Computed properties of CaAuZn3 (Cmcm)

The starting structure is a calculated one from the Alexandria database (agm005725788).

Structure relaxed by r2SCAN in our DFT code. Relaxed separately: PBEsol (our DFT code) and the machine-learned potential SevenNet-0.

Computing times, on virtual CPUs of a shared AMD EPYC server
Method | k-points | One run
r2SCAN (our DFT code) | 7×7×6 | 2.1 min on 1 CPU
r2SCAN (VASP) | 7×7×6 | not given
PBEsol (our DFT code) | 7×7×6 | 55 s on 1 CPU
r2SCAN+D3(BJ)-ATM+SOC (our DFT code) | 7×7×6 | 2.1 min on 4 CPUs
r2SCAN-L (VASP) | 7×7×6 | not given
HSE06 (our DFT code) | 7×7×6 | 57 s on 12 CPUs
SevenNet-0 | n/a | under 1 s on 1 CPU
One run is the wall time to compute the 10-atom cell from scratch, at fixed geometry with those k-points, plus any analysis of its bands, orbitals and charges, which differs between methods.

The density of states is a broadened average over interpolated bands, and can be 20% or more from the value at the Fermi level itself.

Property | Method and value
Formation energy (eV/atom) | r2SCAN gives −0.405, PBEsol gives −0.364, SevenNet-0 gives −0.417
Volume per atom (Å³) | r2SCAN gives 19.15, PBEsol gives 18.75, SevenNet-0 gives 19.68
Bulk modulus (GPa) | PBEsol gives 73, SevenNet-0 gives 59
Density of states at E_F (states/eV per atom) | r2SCAN gives 0.41, PBEsol gives 0.43
Highest phonon at Γ (cm⁻¹) | PBEsol gives 213, SevenNet-0 gives 192

It has no band gap in r2SCAN. It has none in HSE06 either.

At 0 K, PBEsol finds no imaginary vibration at the zone centre.

data_CaAuZn3
_symmetry_space_group_name_H-M 'Cmcm'
_symmetry_Int_Tables_number 63
_cell_length_a 5.782
_cell_length_b 11.48
_cell_length_c 5.772
_cell_angle_alpha 90
_cell_angle_beta 90
_cell_angle_gamma 90
loop_
_atom_site_label
_atom_site_fract_x
_atom_site_fract_y
_atom_site_fract_z
Ca1 0 0.7486 0.25
Zn1 0 0.1363 0.25
Zn2 0.2416 0 0
Au1 0 0.3588 0.25